Relaxed structures: ZrPdTe4

In ZrPdTe4, every Te atom was replaced by S or Se. Each began in the structure of ZrPdTe4, and the atoms and the lattice relaxed within its symmetry.

ZrPdSe4 (P2/m), held on the lattice of ZrPdTe4, relaxed in rev-vdW-DF2 (VASP):
{"group": "P2/m", "cell": {"a": 6.281, "b": 4.012, "c": 6.561, "beta": 92.25}, "sites": [["Pd", "1a", 0, 0, 0], ["Se", "2m", 0.2392, 0, 0.6831], ["Se", "2n", 0.2205, 0.5, 0.1487], ["Zr", "1f", 0, 0.5, 0.5]]}
